Relaxed structures: CdHF

In CdHF, every Cd atom was replaced by Ca, Zn or Hg. Each began in the structure of CdHF, and the atoms and the lattice relaxed within its symmetry.

CdHF (F-43m), unstable to distortion according to a learned potential, relaxed in PBE (ABINIT):
{"group": "F-43m", "cell": {"a": 5.374}, "sites": [["Cd", "4a", 0, 0, 0], ["F", "4c", 0.25, 0.25, 0.25], ["H", "4d", 0.25, 0.25, 0.75]]}

CaHF (F-43m), relaxed in PBE (ABINIT):
{"group": "F-43m", "cell": {"a": 5.47}, "sites": [["Ca", "4a", 0, 0, 0], ["F", "4c", 0.25, 0.25, 0.25], ["H", "4d", 0.25, 0.25, 0.75]]}

ZnHF (F-43m), unstable to distortion according to a learned potential, relaxed in PBE (ABINIT):
{"group": "F-43m", "cell": {"a": 4.958}, "sites": [["F", "4c", 0.25, 0.25, 0.25], ["H", "4d", 0.25, 0.25, 0.75], ["Zn", "4a", 0, 0, 0]]}

CaHF (F-43m), held on the lattice of CdHF, relaxed in PBE (ABINIT):
{"group": "F-43m", "cell": {"a": 5.374}, "sites": [["Ca", "4a", 0, 0, 0], ["F", "4c", 0.25, 0.25, 0.25], ["H", "4d", 0.25, 0.25, 0.75]]}
